Relaxed structures: BeO

One point defect at a time was put into BeO: Be interstitial; H interstitial; He interstitial. The perfect cell has 36 atoms. Its lattice was held, and the atoms relaxed.

BeO (P63/m), relaxed in mBEEF (VASP):
{"group": "P6_3/m", "cell": {"a": 6.381, "c": 2.745}, "sites": [["Be", "6h", 0.0666, 0.4049, 0.25], ["O", "6h", 0.0905, 0.6866, 0.25]]}

A neutral Be interstitial in BeO (P63/m), 36-atom cell, relaxed in HSE06 (VASP):
{"group": "P-6", "cell": {"a": 6.38, "c": 8.226}, "sites": [["Be", "1b", 0, 0, 0.5], ["Be", "3j", 0.0779, 0.6802, 0], ["Be", "3k", 0.447, 0.1296, 0.5], ["Be", "6l", 0.0946, 0.6975, 0.3365], ["Be", "6l", 0.2719, 0.0051, 0.1679], ["O", "3j", 0.0625, 0.4243, 0], ["O", "3k", 0.254, 0.2255, 0.5], ["O", "6l", 0.0609, 0.4323, 0.3359], ["O", "6l", 0.2514, 0.2426, 0.1687]]}

A neutral Be interstitial in BeO (P63/m), 36-atom cell, relaxed in PBEsol (VASP):
{"group": "P-6", "cell": {"a": 6.403, "c": 8.256}, "sites": [["Be", "1b", 0, 0, 0.5], ["Be", "3j", 0.0783, 0.6804, 0], ["Be", "3k", 0.4476, 0.1295, 0.5], ["Be", "6l", 0.0945, 0.6974, 0.3367], ["Be", "6l", 0.272, 0.0054, 0.1681], ["O", "3j", 0.0622, 0.4241, 0], ["O", "3k", 0.2545, 0.2257, 0.5], ["O", "6l", 0.0606, 0.4319, 0.3362], ["O", "6l", 0.2514, 0.2427, 0.1689]]}

A neutral Be interstitial in BeO (P63/m), 36-atom cell, relaxed in r2SCAN (VASP):
{"group": "P-6", "cell": {"a": 6.393, "c": 8.241}, "sites": [["Be", "1b", 0, 0, 0.5], ["Be", "3j", 0.076, 0.6789, 0], ["Be", "3k", 0.4472, 0.1301, 0.5], ["Be", "6l", 0.0946, 0.6973, 0.3363], ["Be", "6l", 0.2736, 0.0066, 0.1678], ["O", "3j", 0.0614, 0.4241, 0], ["O", "3k", 0.2537, 0.2251, 0.5], ["O", "6l", 0.061, 0.4327, 0.3358], ["O", "6l", 0.252, 0.2426, 0.1687]]}

A neutral Be interstitial in BeO (P63/m), 36-atom cell, relaxed in mBEEF (VASP):
{"group": "P-6", "cell": {"a": 6.381, "c": 8.235}, "sites": [["Be", "1b", 0, 0, 0.5], ["Be", "3j", 0.0771, 0.6799, 0], ["Be", "3k", 0.447, 0.1296, 0.5], ["Be", "6l", 0.0942, 0.6973, 0.3363], ["Be", "6l", 0.2723, 0.0052, 0.1678], ["O", "3j", 0.0622, 0.4242, 0], ["O", "3k", 0.2539, 0.2254, 0.5], ["O", "6l", 0.0609, 0.4324, 0.3357], ["O", "6l", 0.2517, 0.2425, 0.1686]]}

A neutral H interstitial in BeO (P63/m), 36-atom cell, spin-polarized, relaxed in HSE06 (VASP):
{"group": "P-3", "cell": {"a": 6.38, "c": 8.226}, "sites": [["Be", "6g", 0.0669, 0.4058, 0.7501], ["Be", "6g", 0.067, 0.4054, 0.0833], ["Be", "6g", 0.0671, 0.4055, 0.4166], ["H", "1b", 0, 0, 0.5], ["O", "6g", 0.0906, 0.6863, 0.0833], ["O", "6g", 0.0908, 0.6869, 0.7501], ["O", "6g", 0.0913, 0.6849, 0.4164]]}

A neutral H interstitial in BeO (P63/m), 36-atom cell, spin-polarized, relaxed in PBEsol (VASP):
{"group": "P-3", "cell": {"a": 6.403, "c": 8.256}, "sites": [["Be", "6g", 0.0669, 0.4046, 0.4166], ["Be", "6g", 0.0671, 0.406, 0.7502], ["Be", "6g", 0.0672, 0.4056, 0.0833], ["H", "1b", 0, 0, 0.5], ["O", "6g", 0.0906, 0.6862, 0.0833], ["O", "6g", 0.0908, 0.6868, 0.7501], ["O", "6g", 0.0912, 0.685, 0.4163]]}

A neutral H interstitial in BeO (P63/m), 36-atom cell, spin-polarized, relaxed in r2SCAN (VASP):
{"group": "P-3", "cell": {"a": 6.393, "c": 8.241}, "sites": [["Be", "6g", 0.0666, 0.4042, 0.7501], ["Be", "6g", 0.0667, 0.4038, 0.0833], ["Be", "6g", 0.0668, 0.4039, 0.4166], ["H", "1b", 0, 0, 0.5], ["O", "6g", 0.0905, 0.6869, 0.0833], ["O", "6g", 0.0907, 0.6875, 0.7501], ["O", "6g", 0.0913, 0.6855, 0.4164]]}

A neutral H interstitial in BeO (P63/m), 36-atom cell, spin-polarized, relaxed in mBEEF (VASP):
{"group": "P-3", "cell": {"a": 6.381, "c": 8.235}, "sites": [["Be", "6g", 0.0666, 0.4053, 0.7502], ["Be", "6g", 0.0666, 0.4047, 0.0833], ["Be", "6g", 0.0669, 0.4054, 0.4166], ["H", "1b", 0, 0, 0.5], ["O", "6g", 0.0905, 0.6865, 0.0833], ["O", "6g", 0.0907, 0.687, 0.7501], ["O", "6g", 0.0913, 0.685, 0.4163]]}

A neutral He interstitial in BeO (P63/m), 36-atom cell, relaxed in HSE06 (VASP):
{"group": "P-3", "cell": {"a": 6.38, "c": 8.226}, "sites": [["Be", "6g", 0.0669, 0.4059, 0.75], ["Be", "6g", 0.067, 0.4054, 0.0833], ["Be", "6g", 0.0681, 0.4078, 0.4166], ["He", "1b", 0, 0, 0.5], ["O", "6g", 0.0906, 0.6863, 0.0833], ["O", "6g", 0.0906, 0.6869, 0.75], ["O", "6g", 0.0914, 0.685, 0.4165]]}

A neutral He interstitial in BeO (P63/m), 36-atom cell, relaxed in PBEsol (VASP):
{"group": "P-3", "cell": {"a": 6.403, "c": 8.256}, "sites": [["Be", "6g", 0.0672, 0.406, 0.75], ["Be", "6g", 0.0672, 0.4056, 0.0833], ["Be", "6g", 0.0682, 0.4077, 0.4166], ["He", "1b", 0, 0, 0.5], ["O", "6g", 0.0905, 0.6862, 0.0833], ["O", "6g", 0.0905, 0.6869, 0.7499], ["O", "6g", 0.0912, 0.685, 0.4165]]}

A neutral He interstitial in BeO (P63/m), 36-atom cell, relaxed in r2SCAN (VASP):
{"group": "P-3", "cell": {"a": 6.393, "c": 8.241}, "sites": [["Be", "6g", 0.0666, 0.4042, 0.75], ["Be", "6g", 0.0667, 0.4038, 0.0833], ["Be", "6g", 0.068, 0.4067, 0.4165], ["He", "1b", 0, 0, 0.5], ["O", "6g", 0.0905, 0.6876, 0.7499], ["O", "6g", 0.0905, 0.6868, 0.0833], ["O", "6g", 0.0913, 0.6854, 0.4165]]}

A neutral He interstitial in BeO (P63/m), 36-atom cell, relaxed in mBEEF (VASP):
{"group": "P-3", "cell": {"a": 6.381, "c": 8.235}, "sites": [["Be", "6g", 0.0666, 0.4047, 0.0833], ["Be", "6g", 0.0666, 0.4052, 0.7501], ["Be", "6g", 0.0679, 0.4077, 0.4165], ["He", "1b", 0, 0, 0.5], ["O", "6g", 0.0904, 0.6865, 0.0833], ["O", "6g", 0.0905, 0.6871, 0.75], ["O", "6g", 0.0913, 0.685, 0.4165]]}
